Relaxed structures: NiCdSb4

In NiCdSb4, a fraction x of the Ni atoms was replaced by Co. Every composition used one cell of 12 atoms with 2 of these sites, and the atoms and the lattice relaxed.

CoNiCd2Sb8 (P-1), relaxed in PBE (VASP):
{"group": "P-1", "cell": {"a": 6.592, "b": 6.626, "c": 6.767, "alpha": 89.94, "beta": 89.85, "gamma": 89.51}, "sites": [["Cd", "1a", 0, 0, 0], ["Cd", "1e", 0.5, 0.5, 0], ["Co", "1g", 0, 0.5, 0.5], ["Ni", "1f", 0.5, 0, 0.5], ["Sb", "2i", 0.1023, 0.3902, 0.1585], ["Sb", "2i", 0.1408, 0.8523, 0.4073], ["Sb", "2i", 0.354, 0.3607, 0.5972], ["Sb", "2i", 0.3958, 0.8918, 0.8426]]}
